Relaxed structures: Sr2ScRuO6

The Sc and Ru atoms of Sr2ScRuO6 were arranged in different patterns on the sites that they share. All patterns used one cell of 20 atoms with 4 of these sites, and the atoms and the lattice relaxed.

Sr2ScRuO6 (Fm-3m), spin-polarized, not the ground state, relaxed in r2SCAN (VASP):
{"group": "Fm-3m", "cell": {"a": 8.004}, "sites": [["O", "24e", 0, 0, 0.2578], ["Ru", "4b", 0, 0, 0.5], ["Sc", "4a", 0, 0, 0], ["Sr", "8c", 0.25, 0.25, 0.25]]}

Sr2ScRuO6 (Fm-3m), spin-polarized, not the ground state, relaxed in PBEsol (VASP):
{"group": "Fm-3m", "cell": {"a": 7.951}, "sites": [["O", "24e", 0, 0, 0.2575], ["Ru", "4b", 0, 0, 0.5], ["Sc", "4a", 0, 0, 0], ["Sr", "8c", 0.25, 0.25, 0.25]]}

Sr2ScRuO6 (P4/mmm), P4/mmm order with 67% unlike pairs, relaxed in r2SCAN (VASP):
{"group": "P4/mmm", "cell": {"a": 5.666, "c": 3.971}, "sites": [["O", "1b", 0, 0, 0.5], ["O", "1d", 0.5, 0.5, 0.5], ["O", "4j", 0.2598, 0.2598, 0], ["Ru", "1c", 0.5, 0.5, 0], ["Sc", "1a", 0, 0, 0], ["Sr", "2e", 0, 0.5, 0.5]]}

Sr2ScRuO6 (P4/mmm), P4/mmm order with 67% unlike pairs, relaxed in PBEsol (VASP):
{"group": "P4/mmm", "cell": {"a": 5.636, "c": 3.945}, "sites": [["O", "1b", 0, 0, 0.5], ["O", "1d", 0.5, 0.5, 0.5], ["O", "4j", 0.2594, 0.2594, 0], ["Ru", "1c", 0.5, 0.5, 0], ["Sc", "1a", 0, 0, 0], ["Sr", "2e", 0, 0.5, 0.5]]}

Sr2ScRuO6 (P4/mmm), P4/mmm order with 33% unlike pairs, relaxed in r2SCAN (VASP):
{"group": "P4/mmm", "cell": {"a": 3.991, "c": 8.032}, "sites": [["O", "2e", 0, 0.5, 0.5], ["O", "2f", 0, 0.5, 0], ["O", "2h", 0.5, 0.5, 0.263], ["Ru", "1d", 0.5, 0.5, 0.5], ["Sc", "1c", 0.5, 0.5, 0], ["Sr", "2g", 0, 0, 0.2319]]}

Sr2ScRuO6 (P4/mmm), P4/mmm order with 33% unlike pairs, relaxed in PBEsol (VASP):
{"group": "P4/mmm", "cell": {"a": 3.963, "c": 8.006}, "sites": [["O", "2e", 0, 0.5, 0.5], ["O", "2f", 0, 0.5, 0], ["O", "2h", 0.5, 0.5, 0.2619], ["Ru", "1d", 0.5, 0.5, 0.5], ["Sc", "1c", 0.5, 0.5, 0], ["Sr", "2g", 0, 0, 0.23]]}
